Relaxed structures: Ba2TaO4

Films of Ba2TaO4 with (001) faces were cut to different thicknesses. Each has the bulk's composition, and bare surfaces. Indices refer to the conventional cell of the ordered crystal (I4/mmm). The in-plane lattice was held at the bulk's, and all atoms relaxed.

The (001) surface of Ba2TaO4 (I4/mmm), 6.6 Å film, relaxed in r2SCAN:
7
Lattice="4.0863 0 0 0 4.0863 0 0 0 17.0516" pbc="T T F"
Ba 0 0 6.474
O 2.043 2.043 6.562
O 2.043 0 8.526
O 0 2.043 8.526
Ta 2.043 2.043 8.526
O 2.043 2.043 10.49
Ba 0 0 10.577

The (001) surface of Ba2TaO4 (I4/mmm), 6.6 Å film, relaxed in PBEsol:
7
Lattice="4.0633 0 0 0 4.0633 0 0 0 17.0516" pbc="T T F"
Ba 0 0 6.537
O 2.032 2.032 6.559
O 2.032 0 8.526
O 0 2.032 8.526
Ta 2.032 2.032 8.526
Ba 0 0 10.515
O 2.032 2.032 10.493

The (001) surface of Ba2TaO4 (I4/mmm), 13.3 Å film, relaxed in r2SCAN:
14
Lattice="4.0863 0 0 0 4.0863 0 0 0 23.6905" pbc="T T F"
Ba 0 0 6.426
O 2.043 2.043 6.53
O 2.043 0 8.485
O 0 2.043 8.485
Ta 2.043 2.043 8.483
Ba 0 0 10.488
O 2.043 2.043 10.512
O 0 0 13.178
Ba 2.043 2.043 13.203
Ta 0 0 15.208
O 2.043 0 15.206
O 0 2.043 15.206
O 0 0 17.16
Ba 2.043 2.043 17.264

The (001) surface of Ba2TaO4 (I4/mmm), 13.3 Å film, relaxed in PBEsol:
14
Lattice="4.0633 0 0 0 4.0633 0 0 0 23.6905" pbc="T T F"
Ba 0 0 6.521
O 2.032 2.032 6.547
O 2.032 0 8.511
O 0 2.032 8.511
Ta 2.032 2.032 8.516
Ba 0 0 10.505
O 2.032 2.032 10.545
O 0 0 13.146
Ba 2.032 2.032 13.186
Ta 0 0 15.175
O 2.032 0 15.18
O 0 2.032 15.18
O 0 0 17.144
Ba 2.032 2.032 17.169

The (001) surface of Ba2TaO4 (I4/mmm), 19.9 Å film, relaxed in r2SCAN:
21
Lattice="4.0863 0 0 0 4.0863 0 0 0 30.3293" pbc="T T F"
Ba 0 0 6.39
O 2.043 2.043 6.489
O 2.043 0 8.442
O 0 2.043 8.442
Ta 2.043 2.043 8.443
Ba 0 0 10.458
O 2.043 2.043 10.469
O 0 0 13.135
Ba 2.043 2.043 13.164
Ta 0 0 15.165
O 2.043 0 15.165
O 0 2.043 15.165
O 0 0 17.194
Ba 2.043 2.043 17.165
Ba 0 0 19.871
O 2.043 2.043 19.861
O 2.043 0 21.887
O 0 2.043 21.887
Ta 2.043 2.043 21.887
O 2.043 2.043 23.84
Ba 0 0 23.939

The (001) surface of Ba2TaO4 (I4/mmm), 19.9 Å film, relaxed in PBEsol:
21
Lattice="4.0633 0 0 0 4.0633 0 0 0 30.3293" pbc="T T F"
Ba 0 0 6.521
O 2.032 2.032 6.548
O 2.032 0 8.506
O 0 2.032 8.506
Ta 2.032 2.032 8.513
Ba 0 0 10.512
O 2.032 2.032 10.535
O 0 0 13.134
Ba 2.032 2.032 13.187
Ta 0 0 15.165
O 2.032 0 15.165
O 0 2.032 15.165
Ba 2.032 2.032 17.142
O 0 0 17.195
Ba 0 0 19.817
O 2.032 2.032 19.794
O 2.032 0 21.823
O 0 2.032 21.823
Ta 2.032 2.032 21.816
Ba 0 0 23.809
O 2.032 2.032 23.782
